Relaxed structures: Ni3Rh

In Ni3Rh, a fraction x of the Ni atoms was replaced by Pt. Every composition used one cell of 8 atoms with 6 of these sites, and the atoms and the lattice relaxed.

Ni3Rh (Pm-3m), spin-polarized, relaxed in optPBE-vdW (VASP):
{"group": "Pm-3m", "cell": {"a": 3.628}, "sites": [["Ni", "3c", 0, 0.5, 0.5], ["Rh", "1a", 0, 0, 0]]}

Ni5PtRh2 (I4/mmm), spin-polarized, relaxed in PBEsol (our DFT code):
{"group": "I4/mmm", "cell": {"a": 5.196, "c": 7.062}, "sites": [["Ni", "2a", 0, 0, 0], ["Ni", "8f", 0.25, 0.25, 0.25], ["Pt", "2b", 0, 0, 0.5], ["Rh", "4c", 0, 0.5, 0]]}

NiPt2Rh (P4/mmm), spin-polarized, relaxed in r2SCAN (our DFT code):
{"group": "P4/mmm", "cell": {"a": 3.817, "c": 3.811}, "sites": [["Ni", "1c", 0.5, 0.5, 0], ["Pt", "2e", 0, 0.5, 0.5], ["Rh", "1a", 0, 0, 0]]}

NiPt2Rh (P4/mmm), spin-polarized, relaxed in PBEsol (our DFT code):
{"group": "P4/mmm", "cell": {"a": 3.793, "c": 3.783}, "sites": [["Ni", "1c", 0.5, 0.5, 0], ["Pt", "2e", 0, 0.5, 0.5], ["Rh", "1a", 0, 0, 0]]}

NiPt2Rh (P4/mmm), spin-polarized, relaxed in optPBE-vdW (VASP):
{"group": "P4/mmm", "cell": {"a": 3.862, "c": 3.852}, "sites": [["Ni", "1c", 0.5, 0.5, 0], ["Pt", "2e", 0, 0.5, 0.5], ["Rh", "1a", 0, 0, 0]]}

NiPt2Rh (P4/mmm), spin-polarized, relaxed in HSE06 (our DFT code):
{"group": "P4/mmm", "cell": {"a": 3.83, "c": 3.805}, "sites": [["Ni", "1c", 0.5, 0.5, 0], ["Pt", "2e", 0, 0.5, 0.5], ["Rh", "1a", 0, 0, 0]]}

NiPt5Rh2 (I4/mmm), spin-polarized, relaxed in PBEsol (our DFT code):
{"group": "I4/mmm", "cell": {"a": 5.435, "c": 7.677}, "sites": [["Ni", "2b", 0, 0, 0.5], ["Pt", "2a", 0, 0, 0], ["Pt", "8f", 0.25, 0.25, 0.25], ["Rh", "4c", 0, 0.5, 0]]}
